Relaxed structures: Ga3Al3P2Sb4

In Ga3Al3P2Sb4, every Ga atom was replaced by B or In. Each began in the structure of Ga3Al3P2Sb4, and the atoms and the lattice relaxed within its symmetry.

Ga3Al3P2Sb4 (P3m1), relaxed in N12 (VASP):
{"group": "P3m1", "cell": {"a": 4.147, "c": 20.594}, "sites": [["Al", "1a", 0, 0, 0.1625], ["Al", "1a", 0, 0, 0.8393], ["Al", "1c", "2/3", "1/3", 0.3388], ["Ga", "1a", 0, 0, 0.5151], ["Ga", "1c", "2/3", "1/3", 0.6623], ["Ga", "1c", "2/3", "1/3", 0.9857], ["P", "1a", 0, 0, 0.6294], ["P", "1a", 0, 0, 0.9535], ["Sb", "1a", 0, 0, 0.2908], ["Sb", "1c", "2/3", "1/3", 0.1149], ["Sb", "1c", "2/3", "1/3", 0.4667], ["Sb", "1c", "2/3", "1/3", 0.7908]]}

Ga3Al3P2Sb4 (P3m1), relaxed in HSE06 (our DFT code):
{"group": "P3m1", "cell": {"a": 4.184, "c": 20.749}, "sites": [["Al", "1a", 0, 0, 0.1624], ["Al", "1a", 0, 0, 0.8386], ["Al", "1c", "2/3", "1/3", 0.3385], ["Ga", "1a", 0, 0, 0.5147], ["Ga", "1c", "2/3", "1/3", 0.6626], ["Ga", "1c", "2/3", "1/3", 0.9867], ["P", "1a", 0, 0, 0.6292], ["P", "1a", 0, 0, 0.9535], ["Sb", "1a", 0, 0, 0.2908], ["Sb", "1c", "2/3", "1/3", 0.1152], ["Sb", "1c", "2/3", "1/3", 0.4669], ["Sb", "1c", "2/3", "1/3", 0.7907]]}

B3Al3P2Sb4 (P3m1), unstable to distortion according to a learned potential, relaxed in PBEsol (our DFT code):
{"group": "P3m1", "cell": {"a": 3.204, "c": 25.682}, "sites": [["Al", "1a", 0, 0, 0.1736], ["Al", "1a", 0, 0, 0.8574], ["Al", "1c", "2/3", "1/3", 0.3822], ["B", "1a", 0, 0, 0.5482], ["B", "1c", "2/3", "1/3", 0.6471], ["B", "1c", "2/3", "1/3", 0.9754], ["P", "1a", 0, 0, 0.6227], ["P", "1a", 0, 0, 0.9529], ["Sb", "1a", 0, 0, 0.2842], ["Sb", "1c", "2/3", "1/3", 0.0675], ["Sb", "1c", "2/3", "1/3", 0.5014], ["Sb", "1c", "2/3", "1/3", 0.7372]]}

B3Al3P2Sb4 (P3m1), unstable to distortion according to a learned potential, relaxed in HSE06 (our DFT code):
{"group": "P3m1", "cell": {"a": 3.206, "c": 26.356}, "sites": [["Al", "1a", 0, 0, 0.1797], ["Al", "1a", 0, 0, 0.8598], ["Al", "1c", "2/3", "1/3", 0.3837], ["B", "1a", 0, 0, 0.5481], ["B", "1c", "2/3", "1/3", 0.6447], ["B", "1c", "2/3", "1/3", 0.9748], ["P", "1a", 0, 0, 0.6208], ["P", "1a", 0, 0, 0.9521], ["Sb", "1a", 0, 0, 0.2871], ["Sb", "1c", "2/3", "1/3", 0.0638], ["Sb", "1c", "2/3", "1/3", 0.5028], ["Sb", "1c", "2/3", "1/3", 0.7323]]}

In3Al3P2Sb4 (P3m1), relaxed in r2SCAN (our DFT code):
{"group": "P3m1", "cell": {"a": 4.335, "c": 21.434}, "sites": [["Al", "1a", 0, 0, 0.1642], ["Al", "1a", 0, 0, 0.8412], ["Al", "1c", "2/3", "1/3", 0.3319], ["In", "1a", 0, 0, 0.5101], ["In", "1c", "2/3", "1/3", 0.6658], ["In", "1c", "2/3", "1/3", 0.9892], ["P", "1a", 0, 0, 0.6291], ["P", "1a", 0, 0, 0.9523], ["Sb", "1a", 0, 0, 0.2894], ["Sb", "1c", "2/3", "1/3", 0.122], ["Sb", "1c", "2/3", "1/3", 0.4562], ["Sb", "1c", "2/3", "1/3", 0.7982]]}

In3Al3P2Sb4 (P3m1), relaxed in PBEsol (our DFT code):
{"group": "P3m1", "cell": {"a": 4.317, "c": 21.336}, "sites": [["Al", "1a", 0, 0, 0.1639], ["Al", "1a", 0, 0, 0.8411], ["Al", "1c", "2/3", "1/3", 0.332], ["In", "1a", 0, 0, 0.5106], ["In", "1c", "2/3", "1/3", 0.6657], ["In", "1c", "2/3", "1/3", 0.9889], ["P", "1a", 0, 0, 0.6296], ["P", "1a", 0, 0, 0.9526], ["Sb", "1a", 0, 0, 0.2893], ["Sb", "1c", "2/3", "1/3", 0.1216], ["Sb", "1c", "2/3", "1/3", 0.4565], ["Sb", "1c", "2/3", "1/3", 0.7981]]}

In3Al3P2Sb4 (P3m1), relaxed in N12 (VASP):
{"group": "P3m1", "cell": {"a": 4.295, "c": 21.246}, "sites": [["Al", "1a", 0, 0, 0.1642], ["Al", "1a", 0, 0, 0.8419], ["Al", "1c", "2/3", "1/3", 0.3316], ["In", "1a", 0, 0, 0.5103], ["In", "1c", "2/3", "1/3", 0.6657], ["In", "1c", "2/3", "1/3", 0.9886], ["P", "1a", 0, 0, 0.6292], ["P", "1a", 0, 0, 0.9525], ["Sb", "1a", 0, 0, 0.2893], ["Sb", "1c", "2/3", "1/3", 0.122], ["Sb", "1c", "2/3", "1/3", 0.4558], ["Sb", "1c", "2/3", "1/3", 0.7987]]}

In3Al3P2Sb4 (P3m1), relaxed in B1WC (VASP):
{"group": "P3m1", "cell": {"a": 4.296, "c": 21.24}, "sites": [["Al", "1a", 0, 0, 0.1645], ["Al", "1a", 0, 0, 0.841], ["Al", "1c", "2/3", "1/3", 0.3325], ["In", "1a", 0, 0, 0.5094], ["In", "1c", "2/3", "1/3", 0.6653], ["In", "1c", "2/3", "1/3", 0.9896], ["P", "1a", 0, 0, 0.6289], ["P", "1a", 0, 0, 0.9526], ["Sb", "1a", 0, 0, 0.2897], ["Sb", "1c", "2/3", "1/3", 0.1218], ["Sb", "1c", "2/3", "1/3", 0.4569], ["Sb", "1c", "2/3", "1/3", 0.7976]]}

In3Al3P2Sb4 (P3m1), relaxed in HSE06 (our DFT code):
{"group": "P3m1", "cell": {"a": 4.33, "c": 21.39}, "sites": [["Al", "1a", 0, 0, 0.1644], ["Al", "1a", 0, 0, 0.8411], ["Al", "1c", "2/3", "1/3", 0.332], ["In", "1a", 0, 0, 0.5096], ["In", "1c", "2/3", "1/3", 0.6656], ["In", "1c", "2/3", "1/3", 0.9894], ["P", "1a", 0, 0, 0.6289], ["P", "1a", 0, 0, 0.9525], ["Sb", "1a", 0, 0, 0.2896], ["Sb", "1c", "2/3", "1/3", 0.1221], ["Sb", "1c", "2/3", "1/3", 0.4564], ["Sb", "1c", "2/3", "1/3", 0.7981]]}

In3Al3P2Sb4 (P3m1), held on the lattice of Ga3Al3P2Sb4, relaxed in r2SCAN (our DFT code):
{"group": "P3m1", "cell": {"a": 4.184, "c": 20.764}, "sites": [["Al", "1a", 0, 0, 0.1641], ["Al", "1a", 0, 0, 0.8413], ["Al", "1c", "2/3", "1/3", 0.3316], ["In", "1a", 0, 0, 0.5108], ["In", "1c", "2/3", "1/3", 0.666], ["In", "1c", "2/3", "1/3", 0.9895], ["P", "1a", 0, 0, 0.63], ["P", "1a", 0, 0, 0.9529], ["Sb", "1a", 0, 0, 0.2888], ["Sb", "1c", "2/3", "1/3", 0.1216], ["Sb", "1c", "2/3", "1/3", 0.4553], ["Sb", "1c", "2/3", "1/3", 0.7978]]}

In3Al3P2Sb4 (P3m1), held on the lattice of Ga3Al3P2Sb4, relaxed in PBEsol (our DFT code):
{"group": "P3m1", "cell": {"a": 4.168, "c": 20.698}, "sites": [["Al", "1a", 0, 0, 0.1637], ["Al", "1a", 0, 0, 0.8413], ["Al", "1c", "2/3", "1/3", 0.3315], ["In", "1a", 0, 0, 0.5116], ["In", "1c", "2/3", "1/3", 0.666], ["In", "1c", "2/3", "1/3", 0.989], ["P", "1a", 0, 0, 0.6306], ["P", "1a", 0, 0, 0.9532], ["Sb", "1a", 0, 0, 0.2885], ["Sb", "1c", "2/3", "1/3", 0.1209], ["Sb", "1c", "2/3", "1/3", 0.4555], ["Sb", "1c", "2/3", "1/3", 0.7977]]}

In3Al3P2Sb4 (P3m1), held on the lattice of Ga3Al3P2Sb4, relaxed in HSE06 (our DFT code):
{"group": "P3m1", "cell": {"a": 4.184, "c": 20.749}, "sites": [["Al", "1a", 0, 0, 0.1642], ["Al", "1a", 0, 0, 0.8413], ["Al", "1c", "2/3", "1/3", 0.3316], ["In", "1a", 0, 0, 0.5105], ["In", "1c", "2/3", "1/3", 0.6658], ["In", "1c", "2/3", "1/3", 0.9896], ["P", "1a", 0, 0, 0.6299], ["P", "1a", 0, 0, 0.953], ["Sb", "1a", 0, 0, 0.2889], ["Sb", "1c", "2/3", "1/3", 0.1216], ["Sb", "1c", "2/3", "1/3", 0.4554], ["Sb", "1c", "2/3", "1/3", 0.7978]]}
